Relaxed structures: Ti2MoCo6Al3

In Ti2MoCo6Al3, every Ti atom was replaced by Nb, Hf or Ta. Each began in the structure of Ti2MoCo6Al3, and the atoms and the lattice relaxed within its symmetry.

Hf2MoCo6Al3 (P4/mmm), held on the lattice of Ti2MoCo6Al3, spin-polarized, relaxed in PBEsol (VASP):
{"group": "P4/mmm", "cell": {"a": 2.829, "c": 17.906}, "sites": [["Al", "1a", 0, 0, 0], ["Al", "2g", 0, 0, 0.3364], ["Co", "2h", 0.5, 0.5, 0.0763], ["Co", "2h", 0.5, 0.5, 0.2605], ["Co", "2h", 0.5, 0.5, 0.4121], ["Hf", "2g", 0, 0, 0.1683], ["Mo", "1b", 0, 0, 0.5]]}
